Relaxed structures: TlC4O2F2

The amount of P in TlC4O2F2 was varied, by putting it in place of one O atom (site 2 of 2) in cells of 36 and 18 atoms. In each cell the atoms and the lattice relaxed.

P substituting for O (site 2 of 2) in TlC4O2F2 (P-1), 12.5% P, spin-polarized, relaxed in PBEsol:
36
Lattice="-7.7575 -0.1762 -0.0552 -3.6779 -7.0848 -0.1176 -0.7089 4.0366 9.7868" pbc="T T T"
Tl -3.217 -5.292 0.687
Tl -7.236 -5.054 0.665
P -2.62 -0.753 0.783
O -6.536 -1.074 1.142
O -5.57 -3.073 1.436
O -9.396 -3.212 1.543
C -6.072 -1.998 1.87
C -2.079 -1.923 2.005
F -5.344 0.432 3.215
F -1.352 0.555 3.312
C -6.099 -1.813 3.365
C -2.157 -1.673 3.47
F -6.867 -4.03 3.733
F -10.755 -4.034 3.808
C -5.728 -0.608 3.964
C -1.783 -0.465 4.066
C -6.457 -2.858 4.221
C -10.33 -2.865 4.284
C -5.693 -0.458 5.347
C -1.803 -0.285 5.445
C -6.423 -2.704 5.602
C -10.354 -2.679 5.662
F -5.283 0.709 5.851
F -1.376 0.885 5.923
C -6.029 -1.509 6.196
C -9.974 -1.476 6.257
F -10.787 -3.703 6.405
F -6.79 -3.74 6.371
C -5.899 -1.394 7.7
C -10.032 -1.255 7.753
O -5.081 -2.186 8.234
O -2.775 0.002 8.209
O -6.595 -0.517 8.28
O -9.578 -2.17 8.503
Tl -9.001 2.034 8.896
Tl -5.525 2.147 8.851
